Computed properties of LuSc2InN4 (Pmmm)

LuSc2InN4 was derived from YSc2InN4 (Pmmm; itself made from ScN by substitution) by replacing Y by Lu.

Structure relaxed by r2SCAN in our DFT code. Also run on that structure: the hybrid HSE06 (VASP). Relaxed separately: PBEsol (our DFT code).

Computing times, on virtual CPUs of a shared AMD EPYC server
Method | k-points | One run
r2SCAN (our DFT code) | 11×8×6 | 82 s on 1 CPU
PBEsol (our DFT code) | 11×8×6 | 43 s on 1 CPU
r2SCAN+rVV10 (VASP) | 11×8×6 | not given
MGGAC (VASP) | 11×8×6 | not given
HSEsol (our DFT code) | 6×4×3 | 67 s on 1 CPU
HSE06 (VASP) | 6×4×3 | not given
One run is the wall time to compute the 8-atom cell from scratch, at fixed geometry with those k-points, plus any analysis of its bands, orbitals and charges, which differs between methods.

For the thermal conductivity, force constants were fitted to randomly displaced supercells, with k-meshes of their own, for the phonons' Boltzmann equation with three-phonon, four-phonon and isotope scattering. The crystal is perfect, ordered and at its 0 K volume, and conduction and scattering by electrons are left out. With r2SCAN or PBEsol, half of about 90 measured crystals came within a fifth and nine in ten within a factor of 2, not counting the softest and most anharmonic, for which no value is given. A random alloy can conduct several times less than an ordered one, and tens of times less if its masses differ widely. A learned potential lacks long-range dipole forces, and is typically 10 to 25% from DFT.

data_LuSc2InN4
_symmetry_space_group_name_H-M 'Pmmm'
_symmetry_Int_Tables_number 47
_cell_length_a 3.264
_cell_length_b 4.628
_cell_length_c 6.47
_cell_angle_alpha 90
_cell_angle_beta 90
_cell_angle_gamma 90
loop_
_atom_site_label
_atom_site_fract_x
_atom_site_fract_y
_atom_site_fract_z
N1 0 0.5 0.2486
N2 0.5 0 0.5
N3 0.5 0 0
Sc1 0 0 0.253
Lu1 0.5 0.5 0
In1 0.5 0.5 0.5

At 0 K, r2SCAN finds no imaginary vibration at the zone centre.

Property | r2SCAN | HSE06 | PBEsol
Band gap (eV) | 0.92 | 1.67 | 0.47
Formation energy (eV/atom) | −1.555 | n/a | −1.424
Volume per atom (Å³) | 12.21 | n/a | 12.02
Mean lattice thermal conductivity at 300 K (W/(m K)) | 12.18 | n/a | 11.46

In r2SCAN the valence edge is mainly N p; the conduction edge is mainly Sc d.